Relaxed structures: MgSc4PtCu2

Films of MgSc4PtCu2 with (10-10) faces were cut to different thicknesses. Each has the bulk's composition, and bare surfaces. Indices refer to the conventional cell of the ordered crystal (R-3m). The in-plane lattice was held at the bulk's, and all atoms relaxed.

The (10-10) surface of MgSc4PtCu2 (R-3m), 4.0 Å film, relaxed in r2SCAN:
24
Lattice="4.6944 0 0 0 23.2744 0 0 0 15.6853" pbc="T T F"
Mg 2.347 7.757 5.974
Sc 2.347 10.878 6.278
Sc 2.347 16.653 6.337
Sc 2.347 4.284 6.394
Cu 2.347 13.872 6.919
Cu 0 9.387 7.041
Pt 2.347 19.367 6.993
Sc 2.347 22.1 7.044
Cu 2.347 1.786 7.36
Sc 0 6.627 7.651
Pt 0 3.879 7.843
Mg 0 15.516 7.843
Sc 0 18.608 7.794
Sc 0 12.425 7.891
Sc 0 1.131 8.034
Cu 2.347 5.972 8.325
Sc 2.347 8.932 8.642
Cu 0 21.645 8.644
Pt 2.347 11.666 8.692
Cu 2.347 17.161 8.766
Sc 2.347 3.474 9.291
Sc 2.347 14.38 9.348
Sc 2.347 20.154 9.407
Mg 2.347 0.001 9.712

The (10-10) surface of MgSc4PtCu2 (R-3m), 4.0 Å film, relaxed in PBEsol:
24
Lattice="4.6511 0 0 0 23.1007 0 0 0 15.6853" pbc="T T F"
Mg 2.326 7.698 5.959
Sc 2.326 10.811 6.276
Sc 2.326 16.538 6.339
Sc 2.326 4.283 6.401
Cu 2.326 13.77 6.92
Pt 2.326 19.224 7.004
Cu 0 9.342 7.056
Sc 2.326 21.933 7.059
Cu 2.326 1.785 7.337
Sc 0 6.592 7.628
Pt 0 3.85 7.843
Mg 0 15.4 7.843
Sc 0 18.457 7.812
Sc 0 12.344 7.873
Sc 0 1.108 8.057
Cu 2.326 5.915 8.348
Sc 2.326 8.868 8.627
Cu 0 21.459 8.629
Pt 2.326 11.577 8.682
Cu 2.326 17.031 8.765
Sc 2.326 3.417 9.284
Sc 2.326 14.263 9.346
Sc 2.326 19.99 9.41
Mg 2.326 0.002 9.726

The (10-10) surface of MgSc4PtCu2 (R-3m), 5.4 Å film, relaxed in r2SCAN:
32
Lattice="4.6944 0 0 0 23.2744 0 0 0 17.0279" pbc="T T F"
Sc 2.347 16.83 6.246
Mg 2.347 7.682 6.255
Sc 2.347 10.801 6.435
Cu 2.347 13.895 6.661
Pt 2.347 19.455 6.811
Sc 2.347 22.133 6.769
Sc 2.347 4.535 6.877
Cu 2.347 1.747 7.076
Mg 0 15.541 7.428
Cu 0 9.552 7.593
Sc 0 12.592 7.601
Sc 0 18.662 7.665
Sc 0 1.009 7.919
Sc 0 6.602 8.038
Pt 0 3.875 8.17
Cu 0 21.598 8.2
Cu 2.347 17.193 8.828
Pt 2.347 11.641 8.858
Sc 2.347 8.914 8.99
Sc 2.347 14.507 9.109
Sc 2.347 2.925 9.427
Cu 2.347 5.964 9.435
Sc 2.347 20.129 9.362
Mg 2.347 23.25 9.6
Cu 0 13.769 9.952
Sc 0 10.981 10.151
Pt 0 19.335 10.217
Sc 0 16.658 10.259
Cu 0 1.622 10.367
Sc 0 4.715 10.593
Mg 0 7.834 10.773
Sc 0 21.961 10.781

The (10-10) surface of MgSc4PtCu2 (R-3m), 5.4 Å film, relaxed in PBEsol:
32
Lattice="4.6511 0 0 0 23.1007 0 0 0 17.0279" pbc="T T F"
Mg 2.326 7.593 6.245
Sc 2.326 16.695 6.248
Sc 2.326 10.698 6.429
Cu 2.326 13.749 6.671
Pt 2.326 19.298 6.82
Sc 2.326 21.954 6.783
Sc 2.326 4.471 6.858
Cu 2.326 1.716 7.073
Mg 0 15.422 7.443
Sc 0 12.504 7.618
Cu 0 9.568 7.72
Sc 0 18.51 7.675
Sc 0 0.994 7.926
Sc 0 6.576 8.039
Pt 0 3.879 8.195
Cu 0 21.416 8.22
Pt 2.326 11.522 8.833
Cu 2.326 17.085 8.808
Sc 2.326 8.825 8.989
Sc 2.326 14.406 9.102
Cu 2.326 5.833 9.308
Sc 2.326 2.897 9.41
Sc 2.326 19.991 9.353
Mg 2.326 23.08 9.585
Cu 0 13.684 9.955
Sc 0 10.929 10.17
Sc 0 16.547 10.245
Pt 0 19.203 10.208
Cu 0 1.651 10.357
Sc 0 4.702 10.599
Mg 0 7.808 10.783
Sc 0 21.807 10.78

The (10-10) surface of MgSc4PtCu2 (R-3m), 6.7 Å film, relaxed in r2SCAN:
40
Lattice="4.6944 0 0 0 23.2744 0 0 0 18.3706" pbc="T T F"
Mg 2.347 7.793 6.144
Sc 2.347 16.753 6.427
Sc 2.347 22.098 6.497
Sc 2.347 10.97 6.641
Sc 2.347 4.583 6.671
Cu 2.347 1.762 6.828
Pt 2.347 19.39 6.752
Cu 2.347 13.858 6.958
Cu 0 9.503 7.575
Mg 0 15.522 7.613
Sc 0 1.048 7.701
Sc 0 18.655 7.749
Sc 0 6.575 7.92
Pt 0 3.869 7.97
Sc 0 12.652 8.056
Cu 0 21.627 8.052
Sc 2.347 8.749 8.957
Cu 2.347 17.288 9.13
Mg 2.347 0 9.185
Sc 2.347 2.951 9.218
Cu 2.347 5.986 9.24
Pt 2.347 11.637 9.185
Sc 2.347 20.323 9.153
Sc 2.347 14.525 9.414
Cu 0 1.647 10.319
Sc 0 10.622 10.314
Pt 0 19.405 10.401
Sc 0 16.699 10.451
Sc 0 4.619 10.621
Sc 0 22.226 10.67
Mg 0 7.752 10.758
Cu 0 13.771 10.795
Cu 2.347 9.417 11.412
Cu 2.347 21.512 11.543
Pt 2.347 3.884 11.619
Sc 2.347 12.304 11.729
Sc 2.347 18.692 11.699
Sc 2.347 1.177 11.874
Sc 2.347 6.522 11.944
Mg 2.347 15.481 12.227

The (10-10) surface of MgSc4PtCu2 (R-3m), 6.7 Å film, relaxed in PBEsol:
40
Lattice="4.6511 0 0 0 23.1007 0 0 0 18.3706" pbc="T T F"
Mg 2.326 7.729 6.15
Sc 2.326 16.623 6.454
Sc 2.326 21.925 6.52
Sc 2.326 4.543 6.681
Sc 2.326 10.882 6.662
Cu 2.326 1.747 6.833
Pt 2.326 19.241 6.782
Cu 2.326 13.738 6.976
Cu 0 9.447 7.625
Mg 0 15.4 7.639
Sc 0 1.026 7.711
Sc 0 18.497 7.775
Sc 0 6.532 7.918
Pt 0 3.842 7.97
Sc 0 12.549 8.057
Cu 0 21.442 8.07
Sc 2.326 8.673 8.955
Cu 2.326 17.174 9.133
Mg 2.326 0 9.185
Sc 2.326 2.924 9.205
Cu 2.326 5.927 9.237
Pt 2.326 11.55 9.185
Sc 2.326 20.177 9.165
Sc 2.326 14.428 9.416
Cu 0 1.659 10.3
Sc 0 10.551 10.314
Pt 0 19.258 10.4
Sc 0 16.569 10.452
Sc 0 4.604 10.596
Mg 0 7.701 10.732
Cu 0 13.654 10.746
Sc 0 22.075 10.659
Cu 2.326 9.362 11.395
Cu 2.326 21.354 11.537
Pt 2.326 3.86 11.589
Sc 2.326 12.219 11.708
Sc 2.326 18.558 11.69
Sc 2.326 1.176 11.85
Sc 2.326 6.478 11.916
Mg 2.326 15.372 12.22
